Relaxed structures: In4Sn

Films of In4Sn with (010) faces were cut to different thicknesses. Each has the bulk's composition, and bare surfaces. Indices refer to the conventional cell of the ordered crystal (C2/m). On the tetragonal axes of the simpler crystal in which In and Sn aren't told apart, (010) is of the type {100}. The in-plane lattice was held at the bulk's, and all atoms relaxed.

In4Sn (C2/m), relaxed in PBE (Quantum ESPRESSO):
{"group": "C2/m", "cell": {"a": 5.611, "b": 3.536, "c": 13.662, "beta": 90.94}, "sites": [["In", "4i", 0.0717, 0, 0.7987], ["In", "4i", 0.1996, 0.5, 0.5995], ["Sn", "2b", 0, 0.5, 0]]}

The (010) surface of In4Sn (C2/m), 3.6 Å film, relaxed in PBE (Quantum ESPRESSO):
10
Lattice="13.656 0.0174 0 -0.1006 5.6116 0 0 0 14.7789" pbc="T T F"
Sn 0 0 6.567
In 2.567 1.858 6.707
In 8.23 2.18 6.727
In 5.325 3.449 6.727
In 10.988 3.771 6.707
In 5.376 0.643 8.052
In 11.038 0.965 8.072
In 2.517 4.664 8.072
In 8.18 4.986 8.052
Sn -0.05 2.806 8.212

The (010) surface of In4Sn (C2/m), 5.3 Å film, relaxed in PBE (Quantum ESPRESSO):
15
Lattice="13.656 0.0174 0 -0.1006 5.6116 0 0 0 16.5577" pbc="T T F"
In 10.905 2.231 6.522
In 2.651 3.398 6.522
In 8.148 0.816 6.573
In 5.407 4.813 6.573
Sn 0 0 6.711
In 2.74 0.572 8.279
In 5.428 2.034 8.279
Sn -0.05 2.806 8.279
In 8.128 3.595 8.279
In 10.816 5.057 8.279
Sn 0 0 9.847
In 8.148 0.816 9.985
In 10.905 2.231 10.036
In 2.651 3.398 10.036
In 5.407 4.813 9.985

The (010) surface of In4Sn (C2/m), 7.1 Å film, relaxed in PBE (Quantum ESPRESSO):
20
Lattice="13.656 0.0174 0 -0.1006 5.6116 0 0 0 18.3366" pbc="T T F"
In 8.136 1.092 6.511
In 5.419 4.537 6.511
In 2.72 2.539 6.575
In 10.835 3.09 6.575
Sn 0 0 6.843
In 10.809 0.279 8.299
In 5.47 1.725 8.34
Sn -0.05 2.806 8.329
In 8.085 3.904 8.34
In 2.747 5.35 8.299
Sn 0 0 10.007
In 8.135 1.098 9.996
In 2.797 2.544 10.038
In 10.758 3.085 10.038
In 5.42 4.531 9.996
Sn -0.05 2.806 11.493
In 10.885 0.284 11.762
In 5.47 1.731 11.826
In 8.086 3.898 11.826
In 2.67 5.345 11.762
